Computed properties of Cu8AgPd5In6Sn4 (Pm)

This crystal was built from Au4Ag3In3Sn2 (R3m; itself made from AuIn2 by substitution) by replacing Au by Cu, then replacing 83.3% of the Ag by Pd in an ordered pattern.

Structure relaxed by r2SCAN in a DFT program. Also run on that structure: the hybrid HSE06.

Computing times, on virtual CPUs of a shared AMD EPYC server
Method | k-points | One run
r2SCAN | 10×6×3 | 6.8 min on 8 CPUs
HSE06 | 10×6×3 | 4.6 min on 16 CPUs
One run is the wall time to compute the 24-atom cell from scratch, at fixed geometry with those k-points, plus any analysis of its bands, orbitals and charges, which differs between methods.

A machine-learned potential finds that this structure, once disturbed, distorts and gains at least 66 meV per atom. HSE06 tends to make a metal's bands too wide and its moments too large, so a GGA is often nearer to measurement. The density of states is a broadened average over interpolated bands, and can be 20% or more from the value at the Fermi level itself. The k-mesh alone changes the proportions of a cell here by 4.8%, so axial ratios and single lattice constants are uncertain by about that much.

Property | Method and value
Formation energy (eV/atom) | r2SCAN gives −0.052
Volume per atom (Å³) | r2SCAN gives 18.96
Density of states within 0.4 eV of E_F (states/eV per atom) | r2SCAN gives 0.36, HSE06 gives 0.31

It has no band gap in r2SCAN. It has none in HSE06 either.

At 0 K, the machine-learned potential PET-OMAD-S finds it unstable, with imaginary vibration at the zone centre (down to 29i cm⁻¹).

The crystal is monoclinic (Pm). Its primitive cell in POSCAR format:
Cu8AgPd5In6Sn4
1.0
-2.1859 -3.7861 0
-6.538 3.7747 0.0091
2.1907 -1.2648 -13.791
Pd Ag In Sn Cu
5 1 6 4 8
Direct
0.5 0.9439 0.3206
0 0.4443 0.323
0.5 0.0552 0.684
0 0.5596 0.6849
0 0.1853 0.551
0.5 0.6865 0.5602
0 0.8222 0.4428
0.5 0.3108 0.4459
0 0.3048 0.9252
0.5 0.8128 0.9325
0 0.9226 0.7757
0.5 0.4187 0.7734
0 0.0794 0.2251
0.5 0.5792 0.229
0 0.6829 0.0608
0.5 0.1915 0.0629
0 0.0032 0.0084
0.5 0.4983 0.9997
0 0.7535 0.2513
0.5 0.2552 0.2543
0.5 0.0026 0.5057
0 0.5028 0.5052
0 0.2404 0.7337
0.5 0.7443 0.7449